Relaxed structures: MoSSe

In MoSSe, one S atom in 8 (site 4 of 4) was replaced by P, As or I. All runs used one cell of 24 atoms, in which the atoms and the lattice relaxed.

MoSSe (Cm), relaxed in PBE+D3(BJ) (VASP):
{"group": "Cm", "cell": {"a": 25.455, "b": 3.212, "c": 5.559, "beta": 102.17}, "sites": [["Mo", "2a", 0.1233, 0.5, 0.9492], ["Mo", "2a", 0.1234, 0, 0.4555], ["Mo", "2a", 0.3743, 0.5, 0.542], ["Mo", "2a", 0.3743, 0, 0.0485], ["S", "2a", 0.0609, 0, 0.7258], ["S", "2a", 0.0622, 0.5, 0.2264], ["S", "2a", 0.1855, 0, 0.8463], ["S", "2a", 0.3127, 0.5, 0.1519], ["Se", "2a", 0.1921, 0.5, 0.351], ["Se", "2a", 0.3062, 0, 0.6471], ["Se", "2a", 0.4423, 0, 0.7779], ["Se", "2a", 0.4436, 0.5, 0.2784]]}

P substituting for S (site 4 of 4) in MoSSe (Cm), 1 in 8, relaxed in PBE+D3(BJ) (VASP):
24
Lattice="-1.1091 -3.2254 5.4701 1.109 -3.2254 -5.4701 12.4902 -1.6124 -0.2148" pbc="T T T"
S 11.819 -4.834 -4.149
Se 5.554 -4.837 -3.623
Mo 3.71 -3.223 -3.023
Mo 9.948 -4.836 -2.649
Se 8.086 -3.226 -2.04
Se 1.661 -3.236 -1.551
P 11.247 -6.451 -1.418
S 11.231 -3.226 -1.425
S 4.843 -6.453 -0.913
S 4.841 -3.222 -0.913
Mo 3.172 -4.838 -0.323
Mo 3.162 -1.612 -0.327
Mo 9.386 -6.451 0.125
Mo 9.396 -3.226 0.123
S 7.697 -4.824 0.699
S 7.697 -1.628 0.699
Se 1.145 -4.837 1.169
Se 1.147 -1.612 1.182
S 10.709 -4.843 1.321
Se 4.45 -4.838 1.851
Mo 2.602 -3.227 2.447
Mo 8.838 -4.841 2.821
Se 6.988 -3.225 3.419
Se 0.553 -3.214 3.919

As substituting for S (site 4 of 4) in MoSSe (Cm), 1 in 8, relaxed in PBE+D3(BJ) (VASP):
24
Lattice="-1.1142 -3.2313 5.4804 1.1141 -3.2312 -5.4804 12.5287 -1.6151 -0.2193" pbc="T T T"
S 11.828 -4.842 -4.163
Se 5.575 -4.847 -3.63
Mo 3.732 -3.23 -3.03
Mo 9.957 -4.83 -2.669
Se 8.094 -3.231 -2.05
Se 1.685 -3.238 -1.556
As 11.399 -6.463 -1.396
S 11.237 -3.231 -1.434
S 4.86 -6.464 -0.915
S 4.858 -3.228 -0.915
Mo 3.187 -4.847 -0.325
Mo 3.18 -1.615 -0.327
Mo 9.387 -6.462 0.135
Mo 9.405 -3.231 0.118
S 7.703 -4.831 0.694
S 7.702 -1.631 0.694
Se 1.164 -4.846 1.175
Se 1.162 -1.615 1.183
S 10.714 -4.851 1.317
Se 4.464 -4.846 1.853
Mo 2.618 -3.231 2.451
Mo 8.842 -4.863 2.811
Se 7.019 -3.231 3.424
Se 0.571 -3.224 3.924

I substituting for S (site 4 of 4) in MoSSe (Cm), 1 in 8, relaxed in PBE+D3(BJ) (VASP):
24
Lattice="-1.1186 -3.23 5.4843 1.1195 -3.2296 -5.4839 12.9762 -1.6168 -0.1403" pbc="T T T"
S 12.091 -4.847 -4.121
Se 5.778 -4.846 -3.597
Mo 3.929 -3.236 -2.999
Mo 10.192 -4.802 -2.656
Se 8.321 -3.231 -2.024
Se 1.875 -3.217 -1.538
S 11.484 -3.231 -1.386
I 11.934 -6.46 -1.293
S 5.05 -6.455 -0.878
S 5.046 -3.235 -0.879
Mo 3.359 -4.846 -0.296
Mo 3.375 -1.615 -0.289
Mo 9.611 -6.46 0.219
Mo 9.63 -3.231 0.164
S 7.916 -4.846 0.737
S 7.916 -1.615 0.736
Se 1.347 -4.846 1.23
Se 1.336 -1.616 1.211
S 10.973 -4.843 1.363
Se 4.65 -4.845 1.881
Mo 2.81 -3.226 2.485
Mo 9.074 -4.89 2.827
Se 7.27 -3.232 3.477
Se 0.756 -3.245 3.946
